Relaxed structures: Mn2CoAl

In Mn2CoAl, one Al atom in 8 was replaced by Mg or Pd. All runs used one cell of 32 atoms, in which the atoms and the lattice relaxed.

Mg substituting for Al in Mn2CoAl (F-43m), 1 in 8, spin-polarized, relaxed in r2SCAN (our DFT code) (doubtful: the run may have ended in a false, metastable or unconverged electronic or spin state):
{"group": "F-43m", "cell": {"a": 11.836}, "sites": [["Al", "4b", 0, 0, 0.5], ["Al", "24g", 0.0006, 0.25, 0.75], ["Co", "16e", 0.1253, 0.1253, 0.3747], ["Co", "16e", 0.128, 0.128, 0.872], ["Mg", "4a", 0, 0, 0], ["Mn", "4c", 0.25, 0.25, 0.25], ["Mn", "4d", 0.25, 0.25, 0.75], ["Mn", "16e", 0.1256, 0.1256, 0.6256], ["Mn", "16e", 0.1264, 0.1264, 0.1264], ["Mn", "24f", 0, 0, 0.2504]]}

Mg substituting for Al in Mn2CoAl (F-43m), 1 in 8, spin-polarized, relaxed in PBEsol (our DFT code) (doubtful):
{"group": "F-43m", "cell": {"a": 11.331}, "sites": [["Al", "4b", 0, 0, 0.5], ["Al", "24g", 0.0003, 0.25, 0.75], ["Co", "16e", 0.1247, 0.1247, 0.3753], ["Co", "16e", 0.1269, 0.1269, 0.8731], ["Mg", "4a", 0, 0, 0], ["Mn", "4c", 0.25, 0.25, 0.25], ["Mn", "4d", 0.25, 0.25, 0.75], ["Mn", "16e", 0.1247, 0.1247, 0.6247], ["Mn", "16e", 0.1262, 0.1262, 0.1262], ["Mn", "24f", 0, 0, 0.2503]]}

Mg substituting for Al in Mn2CoAl (F-43m), 1 in 8, spin-polarized, relaxed in BEEF-vdW (VASP) (doubtful: the run may have ended in a false, metastable or unconverged electronic or spin state):
{"group": "F-43m", "cell": {"a": 11.846}, "sites": [["Al", "4b", 0, 0, 0.5], ["Al", "24g", 0.0005, 0.25, 0.75], ["Co", "16e", 0.1252, 0.1252, 0.3748], ["Co", "16e", 0.1278, 0.1278, 0.8722], ["Mg", "4a", 0, 0, 0], ["Mn", "4c", 0.25, 0.25, 0.25], ["Mn", "4d", 0.25, 0.25, 0.75], ["Mn", "16e", 0.1256, 0.1256, 0.6256], ["Mn", "16e", 0.1266, 0.1266, 0.1266], ["Mn", "24f", 0, 0, 0.2507]]}

Pd substituting for Al in Mn2CoAl (F-43m), 1 in 8, spin-polarized, relaxed in r2SCAN (our DFT code) (doubtful: the run may have ended in a false, metastable or unconverged electronic or spin state):
{"group": "F-43m", "cell": {"a": 11.778}, "sites": [["Al", "4b", 0, 0, 0.5], ["Al", "24g", 0.0021, 0.25, 0.25], ["Co", "16e", 0.1248, 0.1248, 0.3752], ["Co", "16e", 0.1305, 0.1305, 0.8695], ["Mn", "4c", 0.25, 0.25, 0.25], ["Mn", "4d", 0.25, 0.25, 0.75], ["Mn", "16e", 0.1228, 0.1228, 0.1228], ["Mn", "16e", 0.127, 0.127, 0.627], ["Mn", "24f", 0, 0, 0.2515], ["Pd", "4a", 0, 0, 0]]}

Pd substituting for Al in Mn2CoAl (F-43m), 1 in 8, spin-polarized, relaxed in PBEsol (our DFT code) (doubtful):
{"group": "F-43m", "cell": {"a": 11.34}, "sites": [["Al", "4b", 0, 0, 0.5], ["Al", "24g", 0.0002, 0.25, 0.75], ["Co", "16e", 0.1241, 0.1241, 0.3759], ["Co", "16e", 0.1285, 0.1285, 0.8715], ["Mn", "4c", 0.25, 0.25, 0.25], ["Mn", "4d", 0.25, 0.25, 0.75], ["Mn", "16e", 0.1246, 0.1246, 0.6246], ["Mn", "16e", 0.1268, 0.1268, 0.1268], ["Mn", "24f", 0, 0, 0.2481], ["Pd", "4a", 0, 0, 0]]}

Pd substituting for Al in Mn2CoAl (F-43m), 1 in 8, spin-polarized, relaxed in BEEF-vdW (VASP) (doubtful: the run may have ended in a false, metastable or unconverged electronic or spin state):
{"group": "F-43m", "cell": {"a": 11.835}, "sites": [["Al", "4b", 0, 0, 0.5], ["Al", "24g", 0.002, 0.25, 0.25], ["Co", "16e", 0.1246, 0.1246, 0.3754], ["Co", "16e", 0.1302, 0.1302, 0.8698], ["Mn", "4c", 0.25, 0.25, 0.25], ["Mn", "4d", 0.25, 0.25, 0.75], ["Mn", "16e", 0.1235, 0.1235, 0.1235], ["Mn", "16e", 0.1268, 0.1268, 0.6268], ["Mn", "24f", 0, 0, 0.2514], ["Pd", "4a", 0, 0, 0]]}

Pd substituting for Al in Mn2CoAl (F-43m), 1 in 8, spin-polarized, relaxed in r2SCAN+rVV10 (our DFT code) (doubtful: the run may have ended in a false, metastable or unconverged electronic or spin state):
{"group": "F-43m", "cell": {"a": 11.749}, "sites": [["Al", "4b", 0, 0, 0.5], ["Al", "24g", 0.0024, 0.25, 0.25], ["Co", "16e", 0.1248, 0.1248, 0.3752], ["Co", "16e", 0.1304, 0.1304, 0.8696], ["Mn", "4c", 0.25, 0.25, 0.25], ["Mn", "4d", 0.25, 0.25, 0.75], ["Mn", "16e", 0.1227, 0.1227, 0.1227], ["Mn", "16e", 0.1273, 0.1273, 0.6273], ["Mn", "24f", 0, 0, 0.2517], ["Pd", "4a", 0, 0, 0]]}
